Crystal record: Cd4SnSeTe4 (R3m)

Cd4SnSeTe4 was built from Pb4SnSeTe4 (R3m; itself made from SnGe4SeTe4 by substitution) by replacing Pb by Cd.

We optimised the atoms and lattice with plane-wave PBEsol in VASP, keeping the symmetry. We then ran r2SCAN (VASP) on the result. For comparison we relaxed it with the machine-learned potential PET-OMAD-S.

Computing times, on virtual CPUs of a shared server
Method | k-points | One run
PBEsol (VASP) | 9×9×9 | 3.2 min on 6 CPUs
r2SCAN (VASP) | 9×9×9 | 11 min on 8 CPUs
PET-OMAD-S | n/a | under 1 s on 1 CPU
One run is the wall time to compute the 10-atom cell from scratch, at fixed geometry with those k-points, plus any analysis of its bands, orbitals and charges, which differs between methods.

A machine-learned potential finds that this structure, once disturbed, distorts and gains at least 47 meV per atom. The density of states is a broadened average over interpolated bands, and can be 20% or more from the value at the Fermi level itself. In a related crystal, the density of states at E_F still moved on a denser k-mesh.

The crystal is trigonal (R3m). Its primitive cell in fractional coordinates:
a, b, c = 4.242, 4.242, 17.395 Å; α, β, γ = 90°, 97°, 120°
Se 0.2055 0.1027 0.3082
Sn 0.8074 0.4037 0.2111
Te 0.997 0.4985 0.4955
Te 0.7992 0.8996 0.6987
Te 0.6014 0.3007 0.9021
Te 0.4014 0.7007 0.1021
Cd 0.5989 0.7995 0.3984
Cd 0.3989 0.1994 0.5983
Cd 0.1985 0.5992 0.7977
Cd 0.9987 0.9994 0.9981

At 0 K, PET-OMAD-S finds no imaginary vibration in a supercell of 40 atoms.

Property | Method and value
Formation energy (eV/atom) | PBEsol gives −0.309, PET-OMAD-S gives −0.306
Volume per atom (Å³) | PBEsol gives 26.84, PET-OMAD-S gives 26.73
Bulk modulus (GPa) | PET-OMAD-S gives 51
Density of states at E_F (states/eV per atom) | PBEsol gives 0.22, r2SCAN gives 0.15

It has no band gap in PBEsol.